Te6AsP7 (Pm)

This crystal was built from Te3As4 (R-3m) by replacing 87.5% of the As by P in an ordered pattern.

How was it computed?
We optimised the atoms and lattice with plane-wave rev-vdW-DF2 in VASP, keeping the symmetry. We then ran the hybrid HSE06+D3(BJ) (VASP) on the result.

Computing times, on virtual CPUs of a shared Intel Xeon server
Method | k-points | One run
rev-vdW-DF2 (VASP) | 8×5×3 | not given
r2SCAN+D3(BJ) (GPAW) | 8×5×3 | 4.3 min on 8 CPUs
v2-sregTM (VASP) | 8×5×3 | not given
HSE06+D3(BJ) (VASP) | 8×6×4 | not given
One run is the wall time to compute the 14-atom cell from scratch, at fixed geometry with those k-points, plus any analysis of its bands, orbitals and charges, which differs between methods. HSE06+D3(BJ) (VASP) takes its exact exchange from every second k-point along each axis.

The formation energy's elemental references include orthorhombic P. HSE06+D3(BJ) tends to make a metal's bands too wide and its moments too large, so a GGA is often nearer to measurement. The density of states is a broadened average over interpolated bands, and can be 20% or more from the value at the Fermi level itself. The k-mesh alone changes the proportions of a cell here by 0.8%, so axial ratios and single lattice constants are uncertain by about that much.

What does the calculation predict?
Property | rev-vdW-DF2 | HSE06+D3(BJ)
Formation energy (eV/atom) | 0.169 | n/a
Volume per atom (Å³) | 23.34 | n/a
Density of states within 0.4 eV of E_F (states/eV per atom) | 0.25 | 0.16

It has no band gap in rev-vdW-DF2, and the states at the Fermi level are mainly P p and Te p. It has none in HSE06+D3(BJ) either.

What is known of its stability?
In rev-vdW-DF2 it is unstable against its elements.

Where are the atoms?
The crystal is monoclinic (Pm). Its primitive cell in fractional coordinates:
a, b, c = 3.861, 6.68, 12.892 Å; α, β, γ = 100.67°, 90°, 90°
P 0 0.8534 0.5327
P 0 0.1388 0.4512
P 0.5 0.6627 0.4553
P 0 0.7221 0.1302
P 0.5 0.2267 0.1751
P 0 0.2726 0.8232
P 0.5 0.7787 0.8801
As 0.5 0.3428 0.5501
Te 0 0.0046 0.0057
Te 0.5 0.4953 0.9966
Te 0.5 0.0555 0.714
Te 0 0.5818 0.7311
Te 0.5 0.9208 0.2712
Te 0 0.4442 0.2835